Crystal record: Cr4PtNi3Zn4 (Amm2)

The starting structure is that of NbNiAl (Amm2), with Nb replaced by Cr, Al replaced by Zn, and the Ni on one of its sites replaced by Pt.

VASP relaxed the atoms and the lattice in PBE, with PBE PAW potentials (Cr_pv, Ni_pv, Zn, Pt), a 520 eV cutoff, Gaussian smearing of 0.1 eV and 3×6×6 k-points along the computed cell's own vectors. The spins are collinear and spin–orbit coupling is left out, so no moment has an orbital part. An atom's moment is the part within a sphere round it, so the atoms' moments needn't add up to the cell's. In a test, such moments on V to Ni lay typically 0.2 to 0.4 μB from measured ordered moments. In a test, a search of spin orders like the one below ended with antiparallel spins for three in four known antiferromagnets, and with parallel ones for seven in eight ferromagnets.

Computing times, on virtual CPUs of a shared server
Method | k-points | Work | Runs | Total CPU time
PBE (VASP) | 3×6×6 | 1 cell of 12 atoms, relaxed | 14 | 7.5 h
A total includes any relaxation, mostly from another method's geometry, and further runs for band edges, spin states, other properties or references, whose cells and meshes can differ.

A machine-learned potential finds that the relaxed structure, once disturbed, distorts and gains about 70 meV per atom or more. The PBE formation energy is against the pure elements, each relaxed by the same method, and has no fitted corrections. In a test on known compounds, such values lay typically 0.05 eV per atom from measured enthalpies, and over 0.18 in one case of ten.

The crystal is orthorhombic (Amm2). Its 12-atom cell in POSCAR format:
Cr4PtNi3Zn4
1.0
7.9744 0 0
0 2.4474 4.2695
0 -2.4474 4.2695
Cr Ni Zn Pt
4 3 4 1
Direct
0.2867 0.3332 0.3332
0.167 0.6685 0.6685
0.833 0.6685 0.6685
0.7133 0.3332 0.3332
0 0.1721 0.6552
0 0.6552 0.1721
0 0.1713 0.1713
0.2375 0.0003 0.0003
0.7625 0.0003 0.0003
0.5 0.8272 0.3395
0.5 0.3395 0.8272
0.5 0.8308 0.8308

Spin moments in μB, in the same order of atoms:
PBE: 3.32 −3.20 3.20 −3.32 0.00 0.00 0.00 0.00 0.00 0.00 0.00 0.00

Property | Method and value
Net spin moment of the 12-atom cell | PBE gives 0.00 μB
Formation energy | PBE gives 0.036 eV/atom
Volume | PBE gives 13.89 Å³ per atom

In PBE the state given has antiparallel spins that cancel, and no gap or one of under 0.1 eV. Its spins started with sizes of 3 μB on Cr and 1.5 μB on some of the Ni. The crystal was first relaxed from a start with parallel spins, and two other patterns of signs were then tried at that geometry. The lower lay 158 meV per atom of Cr or Ni below the first state, so it was relaxed in its turn and is the one given. The first had parallel spins, with a net moment of 15.40 μB for this cell. An order that wasn't tried may lie lower. The relaxation kept the symmetry of the atoms and their starting spins. Any distortions of under 0.02 Å were then averaged out.

As the formation energy is positive, the crystal is unstable against its elements in this method.